Relaxed structures: Pt3Ag

In Pt3Ag, one Ag atom in 8 was replaced by V or As. All runs used one cell of 32 atoms, in which the atoms and the lattice relaxed.

Pt3Ag (Pm-3m), relaxed in SG4 (VASP):
{"group": "Pm-3m", "cell": {"a": 3.933}, "sites": [["Ag", "1a", 0, 0, 0], ["Pt", "3c", 0, 0.5, 0.5]]}

Pt3Ag (Pm-3m), relaxed in HISS (our DFT code):
{"group": "Pm-3m", "cell": {"a": 3.951}, "sites": [["Ag", "1a", 0, 0, 0], ["Pt", "3c", 0, 0.5, 0.5]]}

V substituting for Ag in Pt3Ag (Pm-3m), 1 in 8, relaxed in r2SCAN (our DFT code):
{"group": "Pm-3m", "cell": {"a": 7.913}, "sites": [["Ag", "1b", 0.5, 0.5, 0.5], ["Ag", "3c", 0, 0.5, 0.5], ["Ag", "3d", 0, 0, 0.5], ["Pt", "12i", 0, 0.2446, 0.2446], ["Pt", "12j", 0.2493, 0.2493, 0.5], ["V", "1a", 0, 0, 0]]}

V substituting for Ag in Pt3Ag (Pm-3m), 1 in 8, relaxed in PBEsol (our DFT code):
{"group": "Pm-3m", "cell": {"a": 7.858}, "sites": [["Ag", "1b", 0.5, 0.5, 0.5], ["Ag", "3c", 0, 0.5, 0.5], ["Ag", "3d", 0, 0, 0.5], ["Pt", "12i", 0, 0.245, 0.245], ["Pt", "12j", 0.2493, 0.2493, 0.5], ["V", "1a", 0, 0, 0]]}

V substituting for Ag in Pt3Ag (Pm-3m), 1 in 8, relaxed in SG4 (VASP):
{"group": "Pm-3m", "cell": {"a": 7.847}, "sites": [["Ag", "1b", 0.5, 0.5, 0.5], ["Ag", "3c", 0, 0.5, 0.5], ["Ag", "3d", 0, 0, 0.5], ["Pt", "12i", 0, 0.2451, 0.2451], ["Pt", "12j", 0.2493, 0.2493, 0.5], ["V", "1a", 0, 0, 0]]}

V substituting for Ag in Pt3Ag (Pm-3m), 1 in 8, relaxed in r2SCAN+SOC (our DFT code):
{"group": "Pm-3m", "cell": {"a": 7.91}, "sites": [["Ag", "1b", 0.5, 0.5, 0.5], ["Ag", "3c", 0, 0.5, 0.5], ["Ag", "3d", 0, 0, 0.5], ["Pt", "12i", 0, 0.2446, 0.2446], ["Pt", "12j", 0.2493, 0.2493, 0.5], ["V", "1a", 0, 0, 0]]}

V substituting for Ag in Pt3Ag (Pm-3m), 1 in 8, relaxed in HSE06 (our DFT code):
{"group": "Pm-3m", "cell": {"a": 7.895}, "sites": [["Ag", "1b", 0.5, 0.5, 0.5], ["Ag", "3c", 0, 0.5, 0.5], ["Ag", "3d", 0, 0, 0.5], ["Pt", "12i", 0, 0.244, 0.244], ["Pt", "12j", 0.2493, 0.2493, 0.5], ["V", "1a", 0, 0, 0]]}

V substituting for Ag in Pt3Ag (Pm-3m), 1 in 8, relaxed in HISS (our DFT code):
{"group": "Pm-3m", "cell": {"a": 7.875}, "sites": [["Ag", "1b", 0.5, 0.5, 0.5], ["Ag", "3c", 0, 0.5, 0.5], ["Ag", "3d", 0, 0, 0.5], ["Pt", "12i", 0, 0.2438, 0.2438], ["Pt", "12j", 0.2494, 0.2494, 0.5], ["V", "1a", 0, 0, 0]]}

As substituting for Ag in Pt3Ag (Pm-3m), 1 in 8, relaxed in r2SCAN (our DFT code):
{"group": "Pm-3m", "cell": {"a": 7.934}, "sites": [["Ag", "1b", 0.5, 0.5, 0.5], ["Ag", "3c", 0, 0.5, 0.5], ["Ag", "3d", 0, 0, 0.5], ["As", "1a", 0, 0, 0], ["Pt", "12i", 0, 0.2485, 0.2485], ["Pt", "12j", 0.25, 0.25, 0.5]]}

As substituting for Ag in Pt3Ag (Pm-3m), 1 in 8, relaxed in PBEsol (our DFT code):
{"group": "Pm-3m", "cell": {"a": 7.88}, "sites": [["Ag", "1b", 0.5, 0.5, 0.5], ["Ag", "3c", 0, 0.5, 0.5], ["Ag", "3d", 0, 0, 0.5], ["As", "1a", 0, 0, 0], ["Pt", "12i", 0, 0.2487, 0.2487], ["Pt", "12j", 0.25, 0.25, 0.5]]}

As substituting for Ag in Pt3Ag (Pm-3m), 1 in 8, relaxed in SG4 (VASP):
{"group": "Pm-3m", "cell": {"a": 7.867}, "sites": [["Ag", "1b", 0.5, 0.5, 0.5], ["Ag", "3c", 0, 0.5, 0.5], ["Ag", "3d", 0, 0, 0.5], ["As", "1a", 0, 0, 0], ["Pt", "12i", 0, 0.2487, 0.2487], ["Pt", "12j", 0.25, 0.25, 0.5]]}

As substituting for Ag in Pt3Ag (Pm-3m), 1 in 8, relaxed in r2SCAN+SOC (our DFT code):
{"group": "Pm-3m", "cell": {"a": 7.932}, "sites": [["Ag", "1b", 0.5, 0.5, 0.5], ["Ag", "3c", 0, 0.5, 0.5], ["Ag", "3d", 0, 0, 0.5], ["As", "1a", 0, 0, 0], ["Pt", "12i", 0, 0.2486, 0.2486], ["Pt", "12j", 0.2498, 0.2498, 0.5]]}

As substituting for Ag in Pt3Ag (Pm-3m), 1 in 8, relaxed in HSE06 (our DFT code):
{"group": "Pm-3m", "cell": {"a": 7.917}, "sites": [["Ag", "1b", 0.5, 0.5, 0.5], ["Ag", "3c", 0, 0.5, 0.5], ["Ag", "3d", 0, 0, 0.5], ["As", "1a", 0, 0, 0], ["Pt", "12i", 0, 0.2478, 0.2478], ["Pt", "12j", 0.25, 0.25, 0.5]]}

As substituting for Ag in Pt3Ag (Pm-3m), 1 in 8, relaxed in HISS (our DFT code):
{"group": "Pm-3m", "cell": {"a": 7.896}, "sites": [["Ag", "1b", 0.5, 0.5, 0.5], ["Ag", "3c", 0, 0.5, 0.5], ["Ag", "3d", 0, 0, 0.5], ["As", "1a", 0, 0, 0], ["Pt", "12i", 0, 0.2475, 0.2475], ["Pt", "12j", 0.2501, 0.2501, 0.5]]}
